Relaxed structures: GaAl4PSb4

Films of GaAl4PSb4 with (100) faces were cut to different thicknesses. Each has the bulk's composition, and bare surfaces. Indices refer to the conventional cell of the ordered crystal (Imm2). The in-plane lattice was held at the bulk's, and all atoms relaxed.

GaAl4PSb4 (Imm2), relaxed in PBEsol:
{"group": "Imm2", "cell": {"a": 4.255, "b": 21.29, "c": 5.986}, "sites": [["Al", "4d", 0, 0.2004, 0.0086], ["Al", "4d", 0, 0.4113, 0.0111], ["Ga", "2a", 0, 0, 0.9647], ["P", "2b", 0, 0.5, 0.2524], ["Sb", "4d", 0, 0.0953, 0.2483], ["Sb", "4d", 0, 0.3051, 0.2485]]}

GaAl4PSb4 (Imm2), relaxed in r2SCAN:
{"group": "Imm2", "cell": {"a": 4.27, "b": 21.356, "c": 6.009}, "sites": [["Al", "4d", 0, 0.2002, 0.008], ["Al", "4d", 0, 0.4109, 0.0113], ["Ga", "2a", 0, 0, 0.9658], ["P", "2b", 0, 0.5, 0.2506], ["Sb", "4d", 0, 0.0955, 0.2487], ["Sb", "4d", 0, 0.3047, 0.2488]]}

The (100) surface of GaAl4PSb4 (Imm2), 4.3 Å film, relaxed in HSE06:
20
Lattice="6.0071 0 0 0 21.3301 0 0 0 15.1278" pbc="T T F"
Sb 1.752 8.507 6.039
Sb 1.752 12.823 6.039
Sb 1.738 4.131 6.213
Sb 1.738 17.2 6.213
P 1.748 0 6.752
Ga 2.87 10.665 7.062
Al 2.75 6.359 7.243
Al 2.75 14.971 7.243
Al 2.714 1.998 7.467
Al 2.714 19.332 7.467
Al 5.718 8.667 7.66
Al 5.718 12.663 7.66
Al 5.754 4.306 7.885
Al 5.754 17.024 7.885
Ga 5.874 0 8.066
P 4.752 10.665 8.375
Sb 4.742 6.535 8.915
Sb 4.742 14.796 8.915
Sb 4.756 2.158 9.089
Sb 4.756 19.172 9.089

The (100) surface of GaAl4PSb4 (Imm2), 4.3 Å film, relaxed in PBEsol:
20
Lattice="5.9862 0 0 0 21.2895 0 0 0 15.1278" pbc="T T F"
Sb 1.759 8.498 6.059
Sb 1.759 12.792 6.059
Sb 1.748 4.131 6.19
Sb 1.748 17.159 6.19
P 1.74 0 6.703
Ga 2.855 10.645 7.111
Al 2.729 6.345 7.283
Al 2.729 14.945 7.283
Al 2.691 1.994 7.463
Al 2.691 19.296 7.463
Al 5.684 8.651 7.665
Al 5.684 12.639 7.665
Al 5.722 4.3 7.845
Al 5.722 16.989 7.845
Ga 5.848 0 8.017
P 4.733 10.645 8.425
Sb 4.742 6.514 8.938
Sb 4.742 14.776 8.938
Sb 4.752 2.147 9.068
Sb 4.752 19.142 9.068

The (100) surface of GaAl4PSb4 (Imm2), 4.3 Å film, relaxed in r2SCAN:
20
Lattice="6.0087 0 0 0 21.3561 0 0 0 15.1278" pbc="T T F"
Sb 1.754 8.522 6.049
Sb 1.754 12.834 6.049
Sb 1.74 4.139 6.211
Sb 1.74 17.217 6.211
P 1.745 0 6.759
Ga 2.867 10.678 7.068
Al 2.754 6.368 7.242
Al 2.754 14.988 7.242
Al 2.713 2.001 7.46
Al 2.713 19.355 7.46
Al 5.718 8.677 7.667
Al 5.718 12.679 7.667
Al 5.758 4.31 7.886
Al 5.758 17.046 7.886
Ga 5.871 0 8.06
P 4.749 10.678 8.368
Sb 4.744 6.539 8.916
Sb 4.744 14.817 8.916
Sb 4.758 2.156 9.079
Sb 4.758 19.2 9.079

The (100) surface of GaAl4PSb4 (Imm2), 6.4 Å film, relaxed in HSE06:
30
Lattice="6.0071 0 0 0 21.3301 0 0 0 17.2555" pbc="T T F"
Sb 1.446 4.148 6.168
Sb 1.492 8.599 6.247
Sb 1.492 12.731 6.247
Sb 1.446 17.182 6.168
P 1.541 0 6.488
Al 2.724 1.954 6.92
Al 2.715 6.344 6.913
Al 2.715 14.987 6.913
Al 2.724 19.376 6.92
Ga 2.942 10.665 7.012
Ga 0.442 0 8.628
Sb 4.754 2.076 8.628
Al 0.305 4.257 8.628
Sb 4.738 6.441 8.628
Al 0.179 8.725 8.628
P 4.719 10.665 8.628
Al 0.179 12.605 8.628
Sb 4.738 14.889 8.628
Al 0.305 17.073 8.628
Sb 4.754 19.254 8.628
Ga 2.942 10.665 10.243
Al 2.724 1.954 10.336
Al 2.715 6.344 10.342
Al 2.715 14.987 10.342
Al 2.724 19.376 10.336
P 1.541 0 10.767
Sb 1.492 8.599 11.009
Sb 1.492 12.731 11.009
Sb 1.446 4.148 11.087
Sb 1.446 17.182 11.087

The (100) surface of GaAl4PSb4 (Imm2), 6.4 Å film, relaxed in PBEsol:
30
Lattice="5.9862 0 0 0 21.2895 0 0 0 17.2555" pbc="T T F"
Sb 1.44 4.135 6.153
Sb 1.467 8.585 6.244
Sb 1.467 12.704 6.244
Sb 1.44 17.154 6.153
P 1.527 0 6.483
Al 2.716 1.952 6.944
Al 2.685 6.33 6.949
Al 2.685 14.959 6.949
Al 2.716 19.338 6.944
Ga 2.902 10.645 7.033
Ga 0.479 0 8.628
Sb 4.768 2.073 8.628
Al 0.352 4.254 8.628
Sb 4.742 6.432 8.628
Al 0.186 8.73 8.628
P 4.683 10.645 8.628
Al 0.186 12.56 8.628
Sb 4.742 14.858 8.628
Al 0.352 17.035 8.628
Sb 4.768 19.217 8.628
Ga 2.902 10.645 10.222
Al 2.716 1.952 10.311
Al 2.685 6.33 10.307
Al 2.685 14.959 10.307
Al 2.716 19.338 10.311
P 1.527 0 10.772
Sb 1.467 8.585 11.011
Sb 1.467 12.704 11.011
Sb 1.44 4.135 11.103
Sb 1.44 17.154 11.103

The (100) surface of GaAl4PSb4 (Imm2), 6.4 Å film, relaxed in r2SCAN:
30
Lattice="6.0087 0 0 0 21.3561 0 0 0 17.2555" pbc="T T F"
Sb 1.449 4.154 6.162
Sb 1.496 8.614 6.245
Sb 1.496 12.742 6.245
Sb 1.449 17.202 6.162
P 1.538 0 6.494
Al 2.723 1.956 6.911
Al 2.717 6.353 6.905
Al 2.717 15.003 6.905
Al 2.723 19.401 6.911
Ga 2.94 10.678 7.016
Ga 0.439 0 8.628
Sb 4.752 2.077 8.628
Al 0.307 4.26 8.628
Sb 4.737 6.448 8.628
Al 0.177 8.738 8.628
P 4.716 10.678 8.628
Al 0.177 12.618 8.628
Sb 4.737 14.908 8.628
Al 0.307 17.096 8.628
Sb 4.752 19.279 8.628
Ga 2.94 10.678 10.24
Al 2.723 1.956 10.345
Al 2.723 19.401 10.345
Al 2.717 6.353 10.351
Al 2.717 15.003 10.351
P 1.538 0 10.762
Sb 1.496 8.614 11.011
Sb 1.496 12.742 11.011
Sb 1.449 4.154 11.093
Sb 1.449 17.202 11.093

The (100) surface of GaAl4PSb4 (Imm2), 8.5 Å film, relaxed in HSE06:
40
Lattice="6.0071 0 0 0 21.3301 0 0 0 19.3833" pbc="T T F"
Sb 1.446 4.117 6.136
Sb 1.446 17.213 6.136
Sb 1.519 8.601 6.151
Sb 1.519 12.729 6.151
P 1.488 0 6.615
Al 2.626 6.333 6.983
Al 2.626 14.997 6.983
Al 2.657 1.951 7.083
Ga 2.883 10.665 7.083
Al 2.657 19.379 7.083
Al 0.084 8.714 8.415
Al 0.084 12.617 8.415
Al 0.17 4.257 8.484
Al 0.17 17.073 8.484
Sb 4.658 6.453 8.65
P 4.683 10.665 8.63
Sb 4.658 14.877 8.65
Ga 0.343 0 8.693
Sb 4.667 2.071 8.77
Sb 4.667 19.259 8.77
Sb 1.664 8.594 10.614
Sb 1.664 12.736 10.614
Sb 1.655 4.212 10.733
Ga 3.347 10.665 10.69
Sb 1.655 17.118 10.733
P 1.68 0 10.753
Al 3.173 6.408 10.899
Al 3.173 14.922 10.899
Al 3.088 1.951 10.968
Al 3.088 19.379 10.968
Ga 5.886 0 12.3
Al 5.66 8.714 12.3
Al 5.66 12.616 12.3
Al 5.63 4.332 12.401
Al 5.63 16.999 12.401
P 4.492 10.665 12.768
Sb 4.522 2.064 13.232
Sb 4.45 6.548 13.247
Sb 4.45 14.782 13.247
Sb 4.522 19.266 13.232

The (100) surface of GaAl4PSb4 (Imm2), 8.5 Å film, relaxed in PBEsol:
40
Lattice="5.9862 0 0 0 21.2895 0 0 0 19.3833" pbc="T T F"
Sb 1.437 4.105 6.126
Sb 1.515 8.591 6.149
Sb 1.515 12.698 6.149
Sb 1.437 17.184 6.126
P 1.462 0 6.613
Al 2.593 6.319 7.022
Al 2.593 14.97 7.022
Al 2.634 1.947 7.113
Ga 2.861 10.645 7.112
Al 2.634 19.342 7.113
Al 0.093 8.706 8.414
Al 0.093 12.584 8.414
Al 0.187 4.25 8.481
Al 0.187 17.04 8.481
P 4.666 10.645 8.64
Ga 0.352 0 8.699
Sb 4.656 6.444 8.655
Sb 4.656 14.846 8.655
Sb 4.663 2.066 8.78
Sb 4.663 19.224 8.78
Sb 1.67 8.579 10.604
Sb 1.67 12.711 10.604
P 1.673 0 10.744
Sb 1.663 4.201 10.728
Ga 3.345 10.645 10.685
Sb 1.663 17.088 10.728
Al 3.181 6.395 10.902
Al 3.181 14.894 10.902
Al 3.086 1.939 10.97
Al 3.086 19.351 10.97
Ga 5.854 0 12.272
Al 5.627 8.698 12.27
Al 5.627 12.592 12.27
Al 5.586 4.326 12.361
Al 5.586 16.964 12.361
P 4.455 10.645 12.77
Sb 4.508 2.053 13.234
Sb 4.508 19.236 13.234
Sb 4.43 6.54 13.258
Sb 4.43 14.75 13.258

The (100) surface of GaAl4PSb4 (Imm2), 8.5 Å film, relaxed in r2SCAN:
40
Lattice="6.0087 0 0 0 21.3561 0 0 0 19.3833" pbc="T T F"
Sb 1.446 4.122 6.133
Sb 1.446 17.234 6.133
Sb 1.521 8.616 6.153
Sb 1.521 12.74 6.153
P 1.482 0 6.624
Al 2.633 6.342 6.965
Al 2.633 15.014 6.965
Al 2.658 1.951 7.068
Ga 2.886 10.678 7.079
Al 2.658 19.405 7.068
Al 0.083 8.727 8.42
Al 0.083 12.63 8.42
Al 0.172 4.261 8.487
Al 0.172 17.095 8.487
Sb 4.659 6.46 8.639
P 4.68 10.678 8.627
Sb 4.659 14.896 8.639
Ga 0.339 0 8.698
Sb 4.667 2.072 8.759
Sb 4.667 19.284 8.759
Sb 1.663 8.606 10.624
Sb 1.663 12.75 10.624
Sb 1.655 4.218 10.744
Ga 3.343 10.678 10.685
Sb 1.655 17.138 10.744
P 1.676 0 10.756
Al 3.176 6.417 10.896
Al 3.176 14.939 10.896
Al 3.087 1.952 10.963
Al 3.087 19.405 10.963
Ga 5.891 0 12.304
Al 5.662 8.727 12.315
Al 5.662 12.629 12.315
Al 5.637 4.336 12.418
Al 5.637 17.02 12.418
P 4.486 10.678 12.76
Sb 4.526 2.062 13.231
Sb 4.526 19.294 13.231
Sb 4.451 6.556 13.25
Sb 4.451 14.8 13.25
